Relaxed structures: FePdAs2Se2

Films of FePdAs2Se2 with (100) faces were cut to different thicknesses. Each has the bulk's composition, and bare surfaces. The in-plane lattice was held at the bulk's, and all atoms relaxed.

The (100) surface of FePdAs2Se2 (P21), 5.8 Å film, relaxed in PBEsol (Quantum ESPRESSO) (doubtful):
12
Lattice="5.842 0 0 0 5.8635 0 0 0 17.4737" pbc="T T F"
As 4.945 0.735 6.677
Se 2.231 2.086 6.668
Pd 0.029 2.872 7.395
Fe 2.975 0.069 7.526
As 3.648 3.779 7.746
Se 0.777 5.234 7.872
Se 3.698 0.744 9.602
As 0.727 2.199 9.727
Fe 0.054 0.045 9.948
Pd 2.95 3.106 10.079
Se 5.152 3.891 10.806
As 2.024 5.243 10.796

The (100) surface of FePdAs2Se2 (P21), 11.7 Å film, relaxed in PBEsol (Quantum ESPRESSO) (doubtful):
24
Lattice="5.842 0 0 0 5.8635 0 0 0 23.3166" pbc="T T F"
As 4.944 0.763 6.613
Se 2.189 2.127 6.61
Fe 2.948 0.088 7.432
Pd 5.816 2.928 7.363
As 3.572 3.773 7.832
Se 0.74 5.295 7.936
Se 3.715 0.673 9.452
As 0.729 2.172 9.586
Fe 0.04 0.075 10.193
Pd 2.952 3.036 10.16
Se 5.225 3.811 10.815
As 2.182 5.341 10.977
As 5.103 0.694 12.339
Se 2.304 2.224 12.501
Fe 2.961 0.097 13.124
Pd 0.031 2.999 13.157
As 3.65 3.862 13.73
Se 0.794 5.362 13.864
Se 3.661 0.74 15.381
As 0.651 2.262 15.485
Fe 0.027 0.083 15.885
Pd 2.895 3.107 15.954
Se 5.11 3.908 16.706
As 2.023 5.272 16.704

The (100) surface of FePdAs2Se2 (P21), 17.5 Å film, relaxed in PBEsol (Quantum ESPRESSO) (doubtful):
36
Lattice="5.842 0 0 0 5.8635 0 0 0 29.1596" pbc="T T F"
As 4.931 0.764 6.609
Se 2.182 2.133 6.603
Fe 2.938 0.092 7.429
Pd 5.807 2.932 7.358
As 3.561 3.773 7.835
Se 0.731 5.301 7.935
Se 3.704 0.67 9.454
As 0.714 2.168 9.58
Fe 0.031 0.07 10.189
Pd 2.936 3.031 10.158
Se 5.208 3.81 10.819
As 2.169 5.332 10.976
As 5.103 0.685 12.341
Se 2.288 2.215 12.484
Fe 2.96 0.085 13.116
Pd 0.005 3.004 13.135
As 3.604 3.837 13.758
Se 0.784 5.354 13.887
Se 3.705 0.738 15.273
As 0.683 2.255 15.401
Fe 0.039 0.144 16.044
Pd 2.926 3.088 16.024
Se 5.209 3.877 16.676
As 2.182 5.407 16.819
As 5.09 0.76 18.184
Se 2.287 2.282 18.341
Fe 2.952 0.159 18.97
Pd 0.015 3.061 19.001
As 3.635 3.924 19.58
Se 0.783 5.422 19.706
Se 3.652 0.791 21.225
As 0.64 2.319 21.324
Fe 0.017 0.137 21.73
Pd 2.886 3.16 21.802
Se 5.103 3.959 22.556
As 2.01 5.328 22.551
